Crystal record: CuSiNS (R3m)

This crystal was derived from CuCNS (R3m) by replacing C by Si.

Method
VASP relaxed the cell in r2SCAN, with PBE PAW potentials (N, Si, S, Cu), a 520 eV cutoff, Gaussian smearing of 0.1 eV. That geometry also served for RPA@r2SCAN (VASP). A copy was also relaxed with PBEsol (VASP).

Computing times, on virtual CPUs of a shared Intel Xeon server
Method | k-points | One run
r2SCAN (VASP) | 10×10×10 | 3.5 min on 2 CPUs
PBEsol (VASP) | 10×10×10 | 82 s on 1 CPU
HSE06 (VASP) | 10×10×10 | 9.3 min on 16 CPUs
RPA@r2SCAN (VASP) | n/a | 63 min on 16 CPUs
One run is the wall time to compute the 4-atom cell from scratch, at fixed geometry with those k-points, plus any analysis of its bands, orbitals and charges, which differs between methods. HSE06 (VASP) takes its exact exchange from every second k-point along each axis. The RPA's time for a cell covers about twenty starts of its program, on the primitive cell and several k-meshes, which count as one run.

A machine-learned potential finds that this structure, once disturbed, distorts and gains at least 588 meV per atom. The formation energy's elemental references include the S8 molecule. The RPA's numerical error is about 5 meV per atom in a crystal with a clear gap and 15 in one without, or at times three times that, so it doesn't resolve smaller differences. Optical values are for the mean permittivity over polarisations, from direct transitions, broadened by 0.1 eV or more, and lack excitons, local fields and phonons. They have a k-mesh of their own (20×20×20), which can leave them a few per cent off.

Properties
Property | Method and value
Formation energy (eV/atom) | r2SCAN gives 0.455, PBEsol gives 0.478, RPA@r2SCAN gives 0.502
Volume per atom (Å³) | r2SCAN gives 19.50, PBEsol gives 18.83
Reflectance at 589 nm (%) | r2SCAN gives 36.8, PBEsol gives 41.3
Refractive index at 589 nm | r2SCAN gives 3.23, PBEsol gives 3.30

It has no band gap in r2SCAN, and the states at the Fermi level are mainly Cu d and N p.

Stability
At 0 K, the machine-learned potential PET-MAD-S 1.6 finds a vibration that is very soft or unstable. In r2SCAN it is unstable against its elements.

Structure
The crystal is trigonal (R3m). Its primitive cell in JSON:
{"lattice_angstrom": [[-1.9015, 3.2935, 0.0], [1.9015, 3.2935, 0.0], [-1.9015, -1.0978, -6.2259]], "species": ["Si", "N", "S", "Cu"], "fractional": [[0.8133, 0.3734, 0.5602], [0.8967, 0.2066, 0.3099], [0.7031, 0.5937, 0.8906], [0.9946, 0.0109, 0.0163]]}